Relaxed structures: Ba3Sc2Cu2O5S2

A uniaxial stress strained Ba3Sc2Cu2O5S2 along [001]. Positive strain is tensile. Indices refer to the conventional cell of the ordered crystal (I4/mmm). The atoms and the rest of the lattice relaxed, so that the only stress is the imposed one.

Ba3Sc2Cu2O5S2 (I4/mmm), relaxed in r2SCAN+D3(BJ)-ATM:
{"group": "I4/mmm", "cell": {"a": 4.127, "c": 27.052}, "sites": [["Ba", "2a", 0, 0, 0], ["Ba", "4e", 0, 0, 0.1466], ["Cu", "4d", 0, 0.5, 0.25], ["O", "2b", 0, 0, 0.5], ["O", "8g", 0, 0.5, 0.0835], ["S", "4e", 0, 0, 0.2971], ["Sc", "4e", 0, 0, 0.4268]]}

Ba3Sc2Cu2O5S2 (I4/mmm), -0.75% uniaxial strain along [001], relaxed in r2SCAN:
{"group": "I4/mmm", "cell": {"a": 4.144, "c": 27.049}, "sites": [["Ba", "2a", 0, 0, 0], ["Ba", "4e", 0, 0, 0.1464], ["Cu", "4d", 0, 0.5, 0.25], ["O", "2b", 0, 0, 0.5], ["O", "8g", 0, 0.5, 0.0834], ["S", "4e", 0, 0, 0.297], ["Sc", "4e", 0, 0, 0.4268]]}

Ba3Sc2Cu2O5S2 (I4/mmm), -0.75% uniaxial strain along [001], relaxed in PBEsol:
{"group": "I4/mmm", "cell": {"a": 4.111, "c": 26.624}, "sites": [["Ba", "2a", 0, 0, 0], ["Ba", "4e", 0, 0, 0.1473], ["Cu", "4d", 0, 0.5, 0.25], ["O", "2b", 0, 0, 0.5], ["O", "8g", 0, 0.5, 0.0843], ["S", "4e", 0, 0, 0.297], ["Sc", "4e", 0, 0, 0.4259]]}

Ba3Sc2Cu2O5S2 (I4/mmm), -0.75% uniaxial strain along [001], relaxed in r2SCAN+D3(BJ)-ATM:
{"group": "I4/mmm", "cell": {"a": 4.135, "c": 26.853}, "sites": [["Ba", "2a", 0, 0, 0], ["Ba", "4e", 0, 0, 0.1468], ["Cu", "4d", 0, 0.5, 0.25], ["O", "2b", 0, 0, 0.5], ["O", "8g", 0, 0.5, 0.0837], ["S", "4e", 0, 0, 0.2971], ["Sc", "4e", 0, 0, 0.4264]]}

Ba3Sc2Cu2O5S2 (I4/mmm), -1.5% uniaxial strain along [001], relaxed in r2SCAN:
{"group": "I4/mmm", "cell": {"a": 4.152, "c": 26.845}, "sites": [["Ba", "2a", 0, 0, 0], ["Ba", "4e", 0, 0, 0.1467], ["Cu", "4d", 0, 0.5, 0.25], ["O", "2b", 0, 0, 0.5], ["O", "8g", 0, 0.5, 0.0835], ["S", "4e", 0, 0, 0.297], ["Sc", "4e", 0, 0, 0.4264]]}

Ba3Sc2Cu2O5S2 (I4/mmm), -1.5% uniaxial strain along [001], relaxed in PBEsol:
{"group": "I4/mmm", "cell": {"a": 4.118, "c": 26.423}, "sites": [["Ba", "2a", 0, 0, 0], ["Ba", "4e", 0, 0, 0.1475], ["Cu", "4d", 0, 0.5, 0.25], ["O", "2b", 0, 0, 0.5], ["O", "8g", 0, 0.5, 0.0844], ["S", "4e", 0, 0, 0.297], ["Sc", "4e", 0, 0, 0.4255]]}

Ba3Sc2Cu2O5S2 (I4/mmm), -1.5% uniaxial strain along [001], relaxed in r2SCAN+D3(BJ)-ATM:
{"group": "I4/mmm", "cell": {"a": 4.142, "c": 26.65}, "sites": [["Ba", "2a", 0, 0, 0], ["Ba", "4e", 0, 0, 0.147], ["Cu", "4d", 0, 0.5, 0.25], ["O", "2b", 0, 0, 0.5], ["O", "8g", 0, 0.5, 0.0839], ["S", "4e", 0, 0, 0.2971], ["Sc", "4e", 0, 0, 0.426]]}

Ba3Sc2Cu2O5S2 (I4/mmm), -2.25% uniaxial strain along [001], relaxed in r2SCAN:
{"group": "I4/mmm", "cell": {"a": 4.16, "c": 26.641}, "sites": [["Ba", "2a", 0, 0, 0], ["Ba", "4e", 0, 0, 0.1469], ["Cu", "4d", 0, 0.5, 0.25], ["O", "2b", 0, 0, 0.5], ["O", "8g", 0, 0.5, 0.0837], ["S", "4e", 0, 0, 0.2971], ["Sc", "4e", 0, 0, 0.426]]}

Ba3Sc2Cu2O5S2 (I4/mmm), -2.25% uniaxial strain along [001], relaxed in PBEsol:
{"group": "I4/mmm", "cell": {"a": 4.126, "c": 26.221}, "sites": [["Ba", "2a", 0, 0, 0], ["Ba", "4e", 0, 0, 0.1477], ["Cu", "4d", 0, 0.5, 0.25], ["O", "2b", 0, 0, 0.5], ["O", "8g", 0, 0.5, 0.0846], ["S", "4e", 0, 0, 0.2971], ["Sc", "4e", 0, 0, 0.4251]]}

Ba3Sc2Cu2O5S2 (I4/mmm), -2.25% uniaxial strain along [001], relaxed in r2SCAN+D3(BJ)-ATM:
{"group": "I4/mmm", "cell": {"a": 4.15, "c": 26.447}, "sites": [["Ba", "2a", 0, 0, 0], ["Ba", "4e", 0, 0, 0.1473], ["Cu", "4d", 0, 0.5, 0.25], ["O", "2b", 0, 0, 0.5], ["O", "8g", 0, 0.5, 0.084], ["S", "4e", 0, 0, 0.2972], ["Sc", "4e", 0, 0, 0.4256]]}

Ba3Sc2Cu2O5S2 (I4/mmm), -2.25% uniaxial strain along [001], other dimensions held, relaxed in r2SCAN:
{"group": "I4/mmm", "cell": {"a": 4.137, "c": 26.641}, "sites": [["Ba", "2a", 0, 0, 0], ["Ba", "4e", 0, 0, 0.1471], ["Cu", "4d", 0, 0.5, 0.25], ["O", "2b", 0, 0, 0.5], ["O", "8g", 0, 0.5, 0.0839], ["S", "4e", 0, 0, 0.2972], ["Sc", "4e", 0, 0, 0.426]]}

Ba3Sc2Cu2O5S2 (I4/mmm), -2.25% uniaxial strain along [001], other dimensions held, relaxed in PBEsol:
{"group": "I4/mmm", "cell": {"a": 4.103, "c": 26.221}, "sites": [["Ba", "2a", 0, 0, 0], ["Ba", "4e", 0, 0, 0.1479], ["Cu", "4d", 0, 0.5, 0.25], ["O", "2b", 0, 0, 0.5], ["O", "8g", 0, 0.5, 0.0847], ["S", "4e", 0, 0, 0.2973], ["Sc", "4e", 0, 0, 0.4251]]}

Ba3Sc2Cu2O5S2 (I4/mmm), -2.25% uniaxial strain along [001], other dimensions held, relaxed in r2SCAN+D3(BJ)-ATM:
{"group": "I4/mmm", "cell": {"a": 4.127, "c": 26.447}, "sites": [["Ba", "2a", 0, 0, 0], ["Ba", "4e", 0, 0, 0.1474], ["Cu", "4d", 0, 0.5, 0.25], ["O", "2b", 0, 0, 0.5], ["O", "8g", 0, 0.5, 0.0842], ["S", "4e", 0, 0, 0.2973], ["Sc", "4e", 0, 0, 0.4256]]}
